Crystal record: Ge3InGaTe6 (R3m)

Ge3InGaTe6 was built from Ge3BiGaTe6 (R3m; itself made from Ge3Bi2Te6 by substitution) by replacing Bi by In.

The DFT code relaxed the cell in r2SCAN+rVV10, with the DFT code's soft PAW datasets, plane waves to 500 eV, Gaussian smearing of 0.1 eV. That geometry also served for the hybrid HSE06. A copy was also relaxed with rVV10.

Computing times, on virtual CPUs of a shared AMD EPYC server
Method | k-points | One run
r2SCAN+rVV10 | 8×8×8 | 3 min on 2 CPUs
rVV10 | 8×8×8 | 2.3 min on 2 CPUs
r2SCAN+SOC | 8×8×8 | 6.7 min on 6 CPUs
HSE06 | 8×8×8 | 4.6 min on 16 CPUs
One run is the wall time to compute the 11-atom cell from scratch, at fixed geometry with those k-points, plus any analysis of its bands, orbitals and charges, which differs between methods.

HSE06 tends to make a metal's bands too wide and its moments too large, so a GGA is often nearer to measurement. The density of states is a broadened average over interpolated bands, and can be 20% or more from the value at the Fermi level itself.

The crystal is trigonal (R3m). Its primitive cell in extended XYZ format, in Å:
11
Lattice="2.0644 3.5756 0 -2.0644 3.5756 0 0 -2.3837 20.8185" pbc="T T T"
Ga 0 0 17.066
Ge 0 2.384 7.488
Ge 0 2.384 13.44
Ge 0 4.767 3.765
Te 0 0 5.232
Te 0 0 12.007
Te 0 2.384 1.609
Te 0 2.384 18.882
Te 0 4.767 8.922
Te 0 4.767 15.662
In 0 4.767 20.777

Property | r2SCAN+rVV10 | HSE06 | rVV10
Formation energy (eV/atom) | −0.166 | n/a | −0.159
Volume per atom (Å³) | 27.94 | n/a | 29.78
Density of states within 0.4 eV of E_F (states/eV per atom) | 0.27 | 0.23 | 0.34
Highest phonon at Γ (cm⁻¹) | 198 | n/a | 178

It has no band gap in r2SCAN+rVV10. It has none in HSE06 either.

At 0 K, r2SCAN+rVV10 finds no imaginary vibration at the zone centre.